Computed properties of BaAl2PbO6 (R32)

This crystal was built from BaAl2ZrO6 (R32; itself made from LaAlO3 by substitution) by replacing Zr by Pb.

Method
GPAW relaxed the cell in PBE, with GPAW's PBE PAW data sets, plane waves to 800 eV, Gaussian smearing of 0.02 eV. A copy was also relaxed with the machine-learned potential MACE-MPA-0.

Computing times, on virtual CPUs of a shared server
Method | k-points | One run
PBE (GPAW) | 6×6×6 | 3 min on 2 CPUs
MACE-MPA-0 | n/a | under 1 s on 1 CPU
One run is the wall time to compute the 10-atom cell from scratch, at fixed geometry with those k-points, plus any analysis of its bands, orbitals and charges, which differs between methods.

A machine-learned potential finds that this structure, once disturbed, distorts and gains at least 28 meV per atom.

Structure
The crystal is trigonal (R32). Its primitive cell in extended XYZ format, in Å:
10
Lattice="2.7303 1.5763 4.5298 -2.7303 1.5763 4.5298 0 -3.1527 4.5298" pbc="T T T"
O 1.445 -0.65 4.53
O -1.285 -0.927 4.53
O -0.16 1.576 4.53
O 1.107 1.917 6.795
O -2.214 0 6.795
O 1.107 -1.917 6.795
Al 0 0 10.089
Al 0 0 3.5
Pb 0 0 6.795
Ba 0 0 0

Al has 6 O at 1.89 to 2.07 Å; Pb has 3 O at 2.21 Å.

Stability
At 0 K, MACE-MPA-0 finds it unstable, with imaginary vibration at the zone centre (down to 135i cm⁻¹).

Properties
Property | Method and value
Formation energy (eV/atom) | PBE gives −2.129, MACE-MPA-0 gives −2.326
Volume per atom (Å³) | PBE gives 11.70, MACE-MPA-0 gives 11.68

It has no band gap in PBE. mBJ in the program VASP has no result, as it failed a test of convergence.